Crystal record: PtGe4S2Se3 (R3m)

PtGe4S2Se3 was modelled from SnGe4S2Se3 (R3m; itself made from GeSe by substitution) by replacing Sn by Pb, then replacing Pb by Pt.

Our DFT code relaxed the cell in PBEsol, with our DFT code's soft PAW datasets, plane waves to 420 eV, Gaussian smearing of 0.1 eV. A copy was also relaxed with the hybrid HSE06 (our DFT code).

Computing times, on virtual CPUs of a shared Intel Xeon server
Method | k-points | One run
PBEsol (our DFT code) | 9×9×9 | 3.7 min on 2 CPUs
TASK (VASP) | 9×9×9 | not given
r2SCAN (our DFT code) | 9×9×9 | 3.6 min on 2 CPUs
HSEsol (our DFT code) | 9×9×9 | 3.5 min on 16 CPUs
HSE06 (our DFT code) | 9×9×9 | 4.4 min on 16 CPUs
One run is the wall time to compute the 10-atom cell from scratch, at fixed geometry with those k-points, plus any analysis of its bands, orbitals and charges, which differs between methods.

A machine-learned potential finds that this structure, once disturbed, distorts and gains at least 53 meV per atom. The formation energy's elemental references include the S8 molecule. HSE06 tends to make a metal's bands too wide and its moments too large, so a GGA is often nearer to measurement. The density of states is a broadened average over interpolated bands, and can be 20% or more from the value at the Fermi level itself.

The crystal is trigonal (R3m). Its primitive cell in JSON:
{"lattice_angstrom": [[-3.8481, 0.0, 0.0], [1.924, -3.3325, 0.0], [1.924, 1.1108, 15.061]], "species": ["S", "S", "Ge", "Ge", "Ge", "Ge", "Se", "Se", "Se", "Pt"], "fractional": [[0.4104, 0.7052, 0.1157], [0.9918, 0.4959, 0.4877], [0.0159, 0.0079, 0.0238], [0.5932, 0.7966, 0.3897], [0.3922, 0.1961, 0.5884], [0.2036, 0.6018, 0.8055], [0.19, 0.095, 0.2851], [0.7972, 0.8986, 0.6959], [0.6093, 0.3047, 0.914], [0.7963, 0.3981, 0.1944]]}

Property | PBEsol | HSE06
Formation energy (eV/atom) | −0.184 | −0.073
Volume per atom (Å³) | 19.31 | 20.09
Density of states at E_F (states/eV per atom) | 0.46 | 0.28
Highest phonon at Γ (cm⁻¹) | 239 | n/a

It has no band gap in PBEsol. It has none in HSEsol or HSE06 either.

At 0 K, PBEsol finds no imaginary vibration at the zone centre, though r2SCAN in our DFT code finds it unstable, with imaginary vibration at the zone centre (down to 80i cm⁻¹).